Relaxed structures: Co3NiSi8

In Co3NiSi8, one Si atom in 16 (next to 4 Co) was replaced by Ga, Ge or As. All runs used one cell of 24 atoms, in which the atoms and the lattice relaxed.

Co3NiSi8 (Pmmm), relaxed in PBE:
{"group": "Pmmm", "cell": {"a": 3.807, "b": 5.377, "c": 7.565}, "sites": [["Co", "1c", 0, 0, 0.5], ["Co", "2t", 0.5, 0.5, 0.2483], ["Ni", "1a", 0, 0, 0], ["Si", "2o", 0.5, 0.2511, 0], ["Si", "2p", 0.5, 0.2496, 0.5], ["Si", "4u", 0, 0.2539, 0.2539]]}

Ga substituting for Si (next to 4 Co) in Co3NiSi8 (Pmmm), 1 in 16, relaxed in PBE:
{"group": "Fmm2", "cell": {"a": 7.624, "b": 15.233, "c": 10.795}, "sites": [["Co", "8c", 0, 0.1251, 0.749], ["Co", "8c", 0, 0.1306, 0.2477], ["Co", "8d", 0.2427, 0, 0.0039], ["Ga", "4a", 0, 0, 0.3746], ["Ni", "8b", 0.25, 0.25, 0.4993], ["Si", "4a", 0, 0, 0.1286], ["Si", "4a", 0, 0, 0.6256], ["Si", "4a", 0, 0, 0.8739], ["Si", "8c", 0, 0.2484, 0.6245], ["Si", "8c", 0, 0.2486, 0.8739], ["Si", "16e", 0.2487, 0.1234, 0.8736], ["Si", "16e", 0.2494, 0.1237, 0.1266]]}

Ge substituting for Si (next to 4 Co) in Co3NiSi8 (Pmmm), 1 in 16, relaxed in PBE:
{"group": "Fmm2", "cell": {"a": 7.642, "b": 15.187, "c": 10.784}, "sites": [["Co", "8c", 0, 0.1258, 0.7505], ["Co", "8c", 0, 0.1282, 0.2515], ["Co", "8d", 0.2466, 0, 0.4983], ["Ge", "4a", 0, 0, 0.1251], ["Ni", "8b", 0.25, 0.25, 0.4998], ["Si", "4a", 0, 0, 0.3763], ["Si", "4a", 0, 0, 0.625], ["Si", "4a", 0, 0, 0.873], ["Si", "8c", 0, 0.2493, 0.875], ["Si", "8c", 0, 0.2497, 0.6254], ["Si", "16e", 0.2474, 0.1243, 0.6269], ["Si", "16e", 0.2498, 0.1233, 0.373]]}

As substituting for Si (next to 4 Co) in Co3NiSi8 (Pmmm), 1 in 16, relaxed in PBE:
{"group": "Fmm2", "cell": {"a": 7.649, "b": 15.21, "c": 10.783}, "sites": [["As", "4a", 0, 0, 0.1253], ["Co", "8c", 0, 0.126, 0.2507], ["Co", "8c", 0, 0.1266, 0.7504], ["Co", "8d", 0.2494, 0, 0.5004], ["Ni", "8b", 0.25, 0.25, 0.4985], ["Si", "4a", 0, 0, 0.3811], ["Si", "4a", 0, 0, 0.6257], ["Si", "4a", 0, 0, 0.8703], ["Si", "8c", 0, 0.2491, 0.1251], ["Si", "8c", 0, 0.2495, 0.3738], ["Si", "16e", 0.245, 0.126, 0.6268], ["Si", "16e", 0.2499, 0.123, 0.8732]]}
